Relaxed structures: SrRu2O6

Films of SrRu2O6 with (11-20) faces were cut to different thicknesses. Each has the bulk's composition, and bare surfaces. The in-plane lattice was held at the bulk's, and all atoms relaxed.

SrRu2O6 (P-31m), relaxed in r2SCAN:
{"group": "P-31m", "cell": {"a": 5.258, "c": 5.107}, "sites": [["O", "6k", 0, 0.3846, 0.2995], ["Ru", "2d", "1/3", "2/3", 0.5], ["Sr", "1a", 0, 0, 0]]}

SrRu2O6 (P-31m), relaxed in PBEsol:
{"group": "P-31m", "cell": {"a": 5.243, "c": 5.076}, "sites": [["O", "6k", 0, 0.3834, 0.2989], ["Ru", "2d", "1/3", "2/3", 0.5], ["Sr", "1a", 0, 0, 0]]}

The (11-20) surface of SrRu2O6 (P-31m), 5.2 Å film, relaxed in r2SCAN:
18
Lattice="5.1074 0 0 0 9.1065 0 0 0 17.6315" pbc="T T F"
O 1.558 2.749 6.535
O 1.558 6.358 6.535
O 3.203 0 7.396
O 0.833 0 7.584
Ru 2.046 1.49 7.615
Ru 2.046 7.616 7.615
Sr 0.29 4.553 7.869
O 3.62 2.692 8.283
O 3.62 6.415 8.283
O 1.487 1.861 9.349
O 1.487 7.245 9.349
Sr 4.818 0 9.762
Ru 3.062 3.063 10.017
O 4.274 4.553 10.047
Ru 3.062 6.044 10.017
O 1.904 4.553 10.236
O 3.55 1.804 11.096
O 3.55 7.302 11.096

The (11-20) surface of SrRu2O6 (P-31m), 5.2 Å film, relaxed in PBEsol:
18
Lattice="5.0757 0 0 0 9.0806 0 0 0 17.6315" pbc="T T F"
O 1.492 2.748 6.559
O 1.492 6.332 6.559
O 3.144 0 7.334
O 0.794 0 7.631
Ru 2.007 1.483 7.629
Ru 2.007 7.597 7.629
Sr 0.228 4.54 7.798
O 3.574 2.684 8.253
O 3.574 6.397 8.253
O 1.501 1.857 9.378
O 1.501 7.224 9.378
Sr 4.848 0 9.834
Ru 3.069 3.057 10.003
O 4.282 4.54 10.001
Ru 3.069 6.024 10.003
O 1.932 4.54 10.298
O 3.583 1.792 11.073
O 3.583 7.289 11.073

The (11-20) surface of SrRu2O6 (P-31m), 7.9 Å film, relaxed in r2SCAN:
27
Lattice="5.1074 0 0 0 9.1065 0 0 0 20.2529" pbc="T T F"
O 1.251 2.684 6.479
O 1.251 6.422 6.479
O 3.005 0 7.233
O 0.671 0 7.592
Ru 1.865 1.506 7.559
Ru 1.865 7.601 7.559
Sr 4.893 4.553 7.965
O 3.32 2.652 8.362
O 3.32 6.454 8.362
O 1.25 1.843 9.263
O 1.25 7.264 9.263
O 1.382 4.553 9.826
Sr 0 0 10.126
Ru 2.554 3.049 10.126
Ru 2.554 6.058 10.126
O 3.725 4.553 10.427
O 3.857 1.843 10.99
O 3.857 7.264 10.99
O 1.787 2.652 11.891
O 1.787 6.454 11.891
Sr 0.215 4.553 12.288
O 4.436 0 12.661
Ru 3.242 1.506 12.694
Ru 3.242 7.601 12.694
O 2.102 0 13.019
O 3.856 2.684 13.774
O 3.856 6.422 13.774

The (11-20) surface of SrRu2O6 (P-31m), 7.9 Å film, relaxed in PBEsol:
27
Lattice="5.0757 0 0 0 9.0806 0 0 0 20.2529" pbc="T T F"
O 1.185 2.71 6.526
O 1.185 6.371 6.526
O 2.949 0 7.179
O 0.635 0 7.613
Ru 1.826 1.499 7.567
Ru 1.826 7.581 7.567
Sr 4.846 4.54 7.981
O 3.285 2.638 8.361
O 3.285 6.443 8.361
O 1.241 1.833 9.283
O 1.241 7.247 9.283
O 1.371 4.54 9.824
Sr 0 0 10.126
Ru 2.538 3.036 10.126
Ru 2.538 6.044 10.126
O 3.705 4.54 10.429
O 3.834 1.833 10.969
O 3.834 7.247 10.969
O 1.791 2.638 11.892
O 1.791 6.443 11.892
Sr 0.229 4.54 12.272
O 4.441 0 12.64
Ru 3.25 1.499 12.686
Ru 3.25 7.581 12.686
O 2.127 0 13.074
O 3.891 2.71 13.727
O 3.891 6.371 13.727

The (11-20) surface of SrRu2O6 (P-31m), 10.5 Å film, relaxed in r2SCAN:
36
Lattice="5.1074 0 0 0 9.1065 0 0 0 22.8742" pbc="T T F"
O 1.421 2.778 6.541
O 1.421 6.328 6.541
O 3.079 0 7.268
O 0.72 0 7.422
Ru 1.924 1.501 7.559
Ru 1.924 7.606 7.559
Sr 4.806 4.553 8.015
O 3.479 2.42 8.461
O 3.479 6.687 8.461
O 1.279 1.73 9.274
O 1.279 7.377 9.274
O 1.649 4.553 9.421
Sr 4.572 0 9.59
Ru 2.585 3.019 10.108
Ru 2.585 6.088 10.108
O 3.756 4.553 10.416
O 3.466 1.621 11.103
O 3.466 7.485 11.103
O 1.642 2.932 11.771
O 1.642 6.175 11.771
O 1.351 0 12.458
Ru 2.522 1.535 12.766
Ru 2.522 7.572 12.766
Sr 0.535 4.553 13.284
O 3.458 0 13.453
O 3.828 2.823 13.6
O 3.828 6.283 13.6
O 1.628 2.133 14.413
O 1.628 6.973 14.413
Sr 0.301 0 14.859
Ru 3.183 3.053 15.315
Ru 3.183 6.054 15.315
O 4.388 4.553 15.452
O 2.029 4.553 15.606
O 3.686 1.775 16.333
O 3.686 7.331 16.333

The (11-20) surface of SrRu2O6 (P-31m), 10.5 Å film, relaxed in PBEsol:
36
Lattice="5.0757 0 0 0 9.0806 0 0 0 22.8742" pbc="T T F"
O 1.288 2.803 6.586
O 1.288 6.277 6.586
O 2.965 0 7.23
O 0.617 0 7.411
Ru 1.818 1.494 7.564
Ru 1.818 7.586 7.564
Sr 4.714 4.54 8.012
O 3.37 2.424 8.445
O 3.37 6.656 8.445
O 1.213 1.698 9.296
O 1.213 7.383 9.296
Sr 4.44 0 9.529
O 1.542 4.54 9.459
Ru 2.507 3.009 10.105
Ru 2.507 6.072 10.105
O 3.67 4.54 10.385
O 3.439 1.627 11.078
O 3.439 7.454 11.078
O 1.637 2.913 11.796
O 1.637 6.167 11.796
O 1.406 0 12.489
Ru 2.569 1.531 12.77
Ru 2.569 7.549 12.77
Sr 0.636 4.54 13.345
O 3.534 0 13.415
O 3.862 2.842 13.578
O 3.862 6.238 13.578
O 1.705 2.116 14.429
O 1.705 6.964 14.429
Sr 0.362 0 14.863
Ru 3.258 3.046 15.31
Ru 3.258 6.035 15.31
O 4.459 4.54 15.463
O 2.11 4.54 15.644
O 3.788 1.737 16.288
O 3.788 7.344 16.288
